Relaxed structures: GeCrTe3

In a sheet of GeCrTe3, one Ge atom in 6 was replaced by Al or Sb. All runs used one cell of 30 atoms, in which the atoms and the in-plane lattice relaxed.

Al substituting for Ge in a sheet of GeCrTe3, 1 in 6, spin-polarized, relaxed in PBEsol (GPAW):
30
Lattice="0 11.6534 0 -10.0921 -5.8267 0 0 0 16.4001" pbc="T T F"
Te -8.802 -3.592 6.461
Te -5.453 -2.208 6.513
Te -9.278 0 6.513
Te -2.58 0 6.461
Te -5.453 2.208 6.513
Te -8.802 3.592 6.461
Te -2.087 3.615 6.49
Te -5.917 5.827 6.49
Te -2.087 8.038 6.49
Al 0 0 6.794
Ge -6.728 0 7.02
Ge -3.364 5.827 7.01
Cr -3.353 1.939 8.218
Cr -6.736 3.893 8.218
Cr -0.003 3.873 8.218
Cr -6.736 7.761 8.218
Cr -0.003 7.78 8.218
Cr -3.353 9.714 8.218
Ge 0 0 9.21
Ge -6.728 0 9.415
Ge -3.364 5.827 9.405
Te -8.004 -2.21 9.94
Te -4.176 0 9.94
Te -8.004 2.21 9.94
Te -1.257 2.176 9.944
Te -4.635 3.626 9.931
Te -7.579 5.827 9.944
Te -0.822 5.827 9.931
Te -4.635 8.028 9.931
Te -1.257 9.477 9.944

Sb substituting for Ge in a sheet of GeCrTe3, 1 in 6, spin-polarized, relaxed in PBEsol (GPAW):
30
Lattice="0 11.806 0 -10.2243 -5.903 0 0 0 16.4001" pbc="T T F"
Sb 0 0 6.196
Te -5.535 -2.219 6.548
Te -9.379 0 6.548
Te -5.535 2.219 6.548
Te -8.808 -3.45 6.597
Te -2.833 0 6.597
Te -8.808 3.45 6.597
Te -2.129 3.687 6.566
Te -5.966 5.903 6.566
Te -2.129 8.119 6.566
Ge -6.816 0 7.038
Ge -3.408 5.903 7.052
Cr -6.791 -3.922 8.269
Cr -3.432 -1.982 8.269
Cr -3.432 1.982 8.269
Cr -6.791 3.922 8.269
Cr -0.001 3.963 8.269
Cr -0.001 7.843 8.269
Ge 0 0 8.864
Ge -6.816 0 9.437
Ge -3.408 5.903 9.448
Te -1.222 2.117 9.797
Te -7.78 5.903 9.797
Te -1.222 9.689 9.797
Te -8.089 -2.204 9.965
Te -4.272 0 9.965
Te -8.089 2.204 9.965
Te -4.679 3.702 9.976
Te -0.867 5.903 9.976
Te -4.679 8.104 9.976
